Relaxed structures: Mg2ZnO3

In Mg2ZnO3, every Zn atom was replaced by Cu or Cd. Each began in the structure of Mg2ZnO3, and the atoms and the lattice relaxed within its symmetry.

Mg2CdO3 (Immm), relaxed in PBE (GPAW):
{"group": "Immm", "cell": {"a": 3.119, "b": 4.487, "c": 9.479}, "sites": [["Cd", "2a", 0, 0, 0], ["Mg", "4i", 0, 0, 0.3314], ["O", "2d", 0, 0.5, 0], ["O", "4j", 0, 0.5, 0.3146]]}

Mg2CdO3 (Immm), held on the lattice of Mg2ZnO3, relaxed in PBE (GPAW):
{"group": "Immm", "cell": {"a": 3.029, "b": 4.275, "c": 9.071}, "sites": [["Cd", "2a", 0, 0, 0], ["Mg", "4i", 0, 0, 0.3329], ["O", "2d", 0, 0.5, 0], ["O", "4j", 0, 0.5, 0.3135]]}
